Crystal record: SnGe3Si8 (P3m1)

The starting structure is that of Si (Fd-3m), with 1/4 of the Si replaced by Ge and 1/12 of the Si replaced by Sn in one ordered arrangement.

How was it computed?
Structure relaxed by PBE in the program VASP. Also run on that structure: the hybrid B3LYP (VASP) and MS2 (VASP). Relaxed separately: the machine-learned potential SevenNet-l3i5.

Computing times, on virtual CPUs of a shared server
Method | k-points | One run
PBE (VASP) | 8×8×2 | 3.3 min on 1 CPU
MS2 (VASP) | 8×8×2 | 24 min on 2 CPUs
B3LYP (VASP) | 4×4×1 | 3.6 min on 2 CPUs
SevenNet-l3i5 | n/a | 1 s on 1 CPU
One run is the wall time to compute the 12-atom cell from scratch, at fixed geometry with those k-points, plus any analysis of its bands, orbitals and charges, which differs between methods.

Where are the atoms?
The crystal is trigonal (P3m1). Its primitive cell in POSCAR format:
SnGe3Si8
1.0
0 3.4457 1.9894
0 -3.4457 1.9894
19.5473 0 0
Si Ge Sn
8 3 1
Direct
0.6667 0.3333 0.0903
0.3333 0.6667 0.2938
0 0 0.2556
0.6667 0.3333 0.4534
0.3333 0.6667 0.4152
0 0 0.6187
0.3333 0.6667 0.7838
0.6667 0.3333 0.9703
0 0 0.1313
0.6667 0.3333 0.5777
0 0 0.7427
0.3333 0.6667 0.9174

What does the calculation predict?
Property | Method and value
Band gap (eV) | PBE gives 0.03, B3LYP gives 1.20, MS2 gives 0.35
Formation energy (eV/atom) | PBE gives 0.069, SevenNet-l3i5 gives 0.065
Volume per atom (Å³) | PBE gives 22.33, SevenNet-l3i5 gives 22.28
Bulk modulus (GPa) | SevenNet-l3i5 gives 74

What is known of its stability?
At 0 K, SevenNet-l3i5 finds no imaginary vibration in a supercell of 48 atoms. In PBE it is unstable against its elements.